Relaxed structures: ScAl3C3

A uniaxial stress strained ScAl3C3 along [0001]. Positive strain is tensile. The atoms and the rest of the lattice relaxed, so that the only stress is the imposed one.

ScAl3C3 (P63/mmc), relaxed in LDA (CP2K):
{"group": "P6_3/mmc", "cell": {"a": 3.303, "c": 16.427}, "sites": [["Al", "2d", "1/3", "2/3", 0.75], ["Al", "4f", "1/3", "2/3", 0.1286], ["C", "2c", "1/3", "2/3", 0.25], ["C", "4f", "1/3", "2/3", 0.5861], ["Sc", "2a", 0, 0, 0]]}

ScAl3C3 (P63/mmc), -1% uniaxial strain along [0001], relaxed in PBEsol (VASP):
{"group": "P6_3/mmc", "cell": {"a": 3.35, "c": 16.477}, "sites": [["Al", "2d", "1/3", "2/3", 0.75], ["Al", "4f", "1/3", "2/3", 0.1287], ["C", "2c", "1/3", "2/3", 0.25], ["C", "4f", "1/3", "2/3", 0.5861], ["Sc", "2a", 0, 0, 0]]}

ScAl3C3 (P63/mmc), -1% uniaxial strain along [0001], relaxed in r2SCAN (VASP):
{"group": "P6_3/mmc", "cell": {"a": 3.351, "c": 16.553}, "sites": [["Al", "2d", "1/3", "2/3", 0.75], ["Al", "4f", "1/3", "2/3", 0.1296], ["C", "2c", "1/3", "2/3", 0.25], ["C", "4f", "1/3", "2/3", 0.5874], ["Sc", "2a", 0, 0, 0]]}

ScAl3C3 (P63/mmc), -0.5% uniaxial strain along [0001], relaxed in PBEsol (VASP):
{"group": "P6_3/mmc", "cell": {"a": 3.347, "c": 16.56}, "sites": [["Al", "2d", "1/3", "2/3", 0.75], ["Al", "4f", "1/3", "2/3", 0.1287], ["C", "2c", "1/3", "2/3", 0.25], ["C", "4f", "1/3", "2/3", 0.5861], ["Sc", "2a", 0, 0, 0]]}

ScAl3C3 (P63/mmc), -0.5% uniaxial strain along [0001], relaxed in r2SCAN (VASP):
{"group": "P6_3/mmc", "cell": {"a": 3.349, "c": 16.636}, "sites": [["Al", "2d", "1/3", "2/3", 0.75], ["Al", "4f", "1/3", "2/3", 0.1297], ["C", "2c", "1/3", "2/3", 0.25], ["C", "4f", "1/3", "2/3", 0.5873], ["Sc", "2a", 0, 0, 0]]}

ScAl3C3 (P63/mmc), +0.5% uniaxial strain along [0001], relaxed in PBEsol (VASP):
{"group": "P6_3/mmc", "cell": {"a": 3.342, "c": 16.727}, "sites": [["Al", "2d", "1/3", "2/3", 0.75], ["Al", "4f", "1/3", "2/3", 0.1288], ["C", "2c", "1/3", "2/3", 0.25], ["C", "4f", "1/3", "2/3", 0.586], ["Sc", "2a", 0, 0, 0]]}

ScAl3C3 (P63/mmc), +0.5% uniaxial strain along [0001], relaxed in r2SCAN (VASP):
{"group": "P6_3/mmc", "cell": {"a": 3.344, "c": 16.803}, "sites": [["Al", "2d", "1/3", "2/3", 0.75], ["Al", "4f", "1/3", "2/3", 0.1298], ["C", "2c", "1/3", "2/3", 0.25], ["C", "4f", "1/3", "2/3", 0.5873], ["Sc", "2a", 0, 0, 0]]}

ScAl3C3 (P63/mmc), +1% uniaxial strain along [0001], relaxed in PBEsol (VASP):
{"group": "P6_3/mmc", "cell": {"a": 3.34, "c": 16.81}, "sites": [["Al", "2d", "1/3", "2/3", 0.75], ["Al", "4f", "1/3", "2/3", 0.1288], ["C", "2c", "1/3", "2/3", 0.25], ["C", "4f", "1/3", "2/3", 0.5859], ["Sc", "2a", 0, 0, 0]]}

ScAl3C3 (P63/mmc), +1% uniaxial strain along [0001], relaxed in r2SCAN (VASP):
{"group": "P6_3/mmc", "cell": {"a": 3.342, "c": 16.887}, "sites": [["Al", "2d", "1/3", "2/3", 0.75], ["Al", "4f", "1/3", "2/3", 0.1298], ["C", "2c", "1/3", "2/3", 0.25], ["C", "4f", "1/3", "2/3", 0.5872], ["Sc", "2a", 0, 0, 0]]}

ScAl3C3 (P63/mmc), +1% uniaxial strain along [0001], relaxed in LDA (CP2K):
{"group": "P6_3/mmc", "cell": {"a": 3.299, "c": 16.589}, "sites": [["Al", "2d", "1/3", "2/3", 0.75], ["Al", "4f", "1/3", "2/3", 0.1287], ["C", "2c", "1/3", "2/3", 0.25], ["C", "4f", "1/3", "2/3", 0.586], ["Sc", "2a", 0, 0, 0]]}

ScAl3C3 (P63/mmc), +1% uniaxial strain along [0001], other dimensions held, relaxed in PBEsol (VASP):
{"group": "P6_3/mmc", "cell": {"a": 3.345, "c": 16.81}, "sites": [["Al", "2d", "1/3", "2/3", 0.75], ["Al", "4f", "1/3", "2/3", 0.1288], ["C", "2c", "1/3", "2/3", 0.25], ["C", "4f", "1/3", "2/3", 0.5859], ["Sc", "2a", 0, 0, 0]]}

ScAl3C3 (P63/mmc), +1% uniaxial strain along [0001], other dimensions held, relaxed in r2SCAN (VASP):
{"group": "P6_3/mmc", "cell": {"a": 3.346, "c": 16.887}, "sites": [["Al", "2d", "1/3", "2/3", 0.75], ["Al", "4f", "1/3", "2/3", 0.1298], ["C", "2c", "1/3", "2/3", 0.25], ["C", "4f", "1/3", "2/3", 0.5872], ["Sc", "2a", 0, 0, 0]]}
